Tetragonal BaCo2B2 from first principles

BaCo2B2 was modelled from BaRh2B2 (I4/mmm) by replacing Rh by Co.

The geometry is from r2SCAN (our DFT code, 500 eV cutoff) under symmetry constraints. Values from PBEsol (our DFT code) follow a separate relaxation.

Computing times, on virtual CPUs of a shared AMD EPYC server
Method | k-points | One run
r2SCAN (our DFT code) | 10×10×10 | 48 s on 1 CPU
PBEsol (our DFT code) | 10×10×10 | 22 s on 1 CPU
OFR2 (VASP) | 10×10×10 | not given
MS2 (GPAW) | 10×10×10 | not given
HSE06 (our DFT code) | 8×8×8 | 37 s on 4 CPUs
PBEsol+DMFT (w2dynamics) | 14×14×14 | not given
One run is the wall time to compute the 5-atom cell from scratch, at fixed geometry with those k-points, plus any analysis of its bands, orbitals and charges, which differs between methods. DMFT's k-points and times are for primitive cells, which can have fewer atoms, and one run covers its bands and all the iterations of its loop.

The properties listed below are for a state with no moment on Co. The plasma energy is the unscreened one, from the bands' slopes on the Fermi surface, which was sampled on a fine grid of its own, and not on the k-mesh. It is not the plasmon's energy, which is shifted by transitions between bands. Among metals that have been measured, Drude fits to optical data mostly come within 10% of such values for simple and noble metals. They are up to about 40% lower for transition metals and their compounds, and lower still for strongly correlated ones. The mean over directions is a root mean square. The resistivity is only the part that phonons cause in a perfect, ordered crystal, by the Boltzmann equation with harmonic phonons and no thermal expansion. In tests, half of 74 compounds measured 1.1 to 2 times r2SCAN's value, or 1.2 to 2.1 times PBEsol's, in part from their defects. A quarter measured more, carbides often several times as much, and a few about a third less than was computed. The mean over directions is the inverse of the mean conductivity, and is near a polycrystal's value.

data_BaCo2B2
_symmetry_space_group_name_H-M 'I4/mmm'
_symmetry_Int_Tables_number 139
_cell_length_a 3.625
_cell_length_b 3.625
_cell_length_c 11.36
_cell_angle_alpha 90
_cell_angle_beta 90
_cell_angle_gamma 90
loop_
_atom_site_label
_atom_site_fract_x
_atom_site_fract_y
_atom_site_fract_z
B1 0 0 0.3137
Co1 0 0.5 0.25
Ba1 0 0 0

At 0 K, r2SCAN finds no imaginary vibration in a supercell of 320 atoms, though the machine-learned potential MACE-MPA-0 finds a vibration that is very soft or unstable.

Method | Formation energy (eV/atom) | Volume per atom (Å³) | Resistivity from phonons at 300 K (mean over directions), in μΩ cm | Drude plasma energy (mean over directions), in eV
r2SCAN | −0.235 | 14.92 | 23.9 | 3.08
PBEsol | −0.295 | 14.52 | 23.6 | 3.16

It has no band gap in r2SCAN. It has none in HSE06 either. Dynamical mean-field theory (PBEsol+DMFT in w2dynamics; U = 7.3 eV and J = 0.88 eV on Co d) describes the paramagnet at 600 K. Such results depend on U and J. The paramagnet is a Fermi liquid. It has a mass enhancement of 1.2 and no large unscreened d moment.